Relaxed structures: LaYAl2O6

In LaYAl2O6 at 8 GPa, every Y atom was replaced by Ti, Lu or Bi. Each began in the structure of LaYAl2O6, and the atoms and the lattice relaxed at 8 GPa within its symmetry.

LaTiAl2O6 (R32), at 8 GPa, spin-polarized, relaxed in PBE (VASP):
{"group": "R32", "cell": {"a": 5.198, "c": 12.864}, "sites": [["Al", "6c", 0, 0, 0.2517], ["La", "3a", 0, 0, 0], ["O", "9d", 0, 0.4457, 0], ["O", "9e", 0, 0.6086, 0.5], ["Ti", "3b", 0, 0, 0.5]]}

LaLuAl2O6 (R32), at 8 GPa, relaxed in PBE (VASP):
{"group": "R32", "cell": {"a": 5.284, "c": 12.786}, "sites": [["Al", "6c", 0, 0, 0.2502], ["La", "3a", 0, 0, 0], ["Lu", "3b", 0, 0, 0.5], ["O", "9d", 0, 0.45, 0], ["O", "9e", 0, 0.5773, 0.5]]}

LaBiAl2O6 (R32), at 8 GPa, relaxed in PBE (VASP):
{"group": "R32", "cell": {"a": 5.34, "c": 12.961}, "sites": [["Al", "6c", 0, 0, 0.2503], ["Bi", "3b", 0, 0, 0.5], ["La", "3a", 0, 0, 0], ["O", "9d", 0, 0.4576, 0], ["O", "9e", 0, 0.5497, 0.5]]}
